Relaxed structures: SnGe2

In SnGe2, every Sn atom was replaced by Si or Pb. Each began in the structure of SnGe2, and the atoms and the lattice relaxed within its symmetry.

SiGe2 (P-6m2), relaxed in PBE (GPAW):
{"group": "P-6m2", "cell": {"a": 3.988, "c": 19.736}, "sites": [["Ge", "2g", 0, 0, 0.2721], ["Ge", "2h", "1/3", "2/3", 0.1013], ["Ge", "2h", "1/3", "2/3", 0.228], ["Ge", "2h", "1/3", "2/3", 0.4365], ["Si", "2g", 0, 0, 0.0604], ["Si", "2g", 0, 0, 0.3958]]}

PbGe2 (P-6m2), held on the lattice of SnGe2, relaxed in PBE (GPAW):
{"group": "P-6m2", "cell": {"a": 4.273, "c": 21.161}, "sites": [["Ge", "2g", 0, 0, 0.2659], ["Ge", "2h", "1/3", "2/3", 0.1166], ["Ge", "2h", "1/3", "2/3", 0.2331], ["Ge", "2h", "1/3", "2/3", 0.4424], ["Pb", "2g", 0, 0, 0.0692], ["Pb", "2g", 0, 0, 0.3939]]}
